Ir2PdGa (P4/mmm)

This crystal was modelled from Ir2NiGa (P4/mmm) by replacing Ni by Pd.

The geometry is from PBEsol (our DFT code, 420 eV cutoff) under symmetry constraints. Values from optB86b-vdW (VASP) follow a separate relaxation.

Computing times, on virtual CPUs of a shared Intel Xeon server
Method | k-points | One run
PBEsol (our DFT code) | 8×8×12 | 57 s on 1 CPU
optB86b-vdW (VASP) | 8×8×12 | not given
OFR2 (VASP) | 8×8×12 | not given
r2SCAN (our DFT code) | 8×8×12 | 42 s on 1 CPU
RPA@r2SCAN (VASP) | n/a | not given
PBEsol+DMFT (w2dynamics) | 20×14×14 | not given
One run is the wall time to compute the 4-atom cell from scratch, at fixed geometry with those k-points, plus any analysis of its bands, orbitals and charges, which differs between methods. The RPA's time for a cell covers about twenty starts of its program, on the primitive cell and several k-meshes, which count as one run. DMFT's k-points and times are for primitive cells, which can have fewer atoms, and one run covers its bands and all the iterations of its loop.

A machine-learned potential finds that this structure, once disturbed, distorts and gains at least 64 meV per atom. The Fermi velocity is from interpolated bands, which at times puts it 10 to 20% too low. The density of states is a broadened average over interpolated bands, and can be 20% or more from the value at the Fermi level itself.

{"space_group": "P4/mmm (No. 123)", "abc_angstrom": [4.377, 4.377, 2.946], "angles": [90, 90, 90], "sites": [["Pd", "1a", 0, 0, 0], ["Ga", "1c", 0.5, 0.5, 0], ["Ir", "2e", 0, 0.5, 0.5]]}

Property | PBEsol | optB86b-vdW
Formation energy (eV/atom) | −0.050 | n/a
Volume per atom (Å³) | 14.11 | 14.41
Density of states at E_F (states/eV per atom) | 0.74 | 0.78
Highest phonon at Γ (cm⁻¹) | 237 | n/a
Mean Fermi velocity (10⁵ m/s) | 3.7 | 3.5

It has no band gap in PBEsol, and the states at the Fermi level are mainly Ir d. The hybrid HSE06 in our DFT code has no result, as it relaxes the crystal to another structure. The machine-learned potential SevenNet-0 has no result, as it relaxes the parent to another structure. Dynamical mean-field theory (PBEsol+DMFT in w2dynamics; U = 5.1 eV and J = 0.7 eV on Pd d) describes the paramagnet at 600 K. Such results depend on U and J. The paramagnet is a Fermi liquid. It has a mass enhancement of 1.0 and no large unscreened d moment.

At 0 K, PBEsol finds it unstable against strain. The RPA's numerical error is about 5 meV per atom in a crystal with a clear gap and 15 in one without, or at times three times that, so it doesn't resolve smaller differences. In RPA@r2SCAN (VASP), at the PBEsol geometry and so with some strain energy, this crystal's formation energy from the elements is −0.098 eV/atom.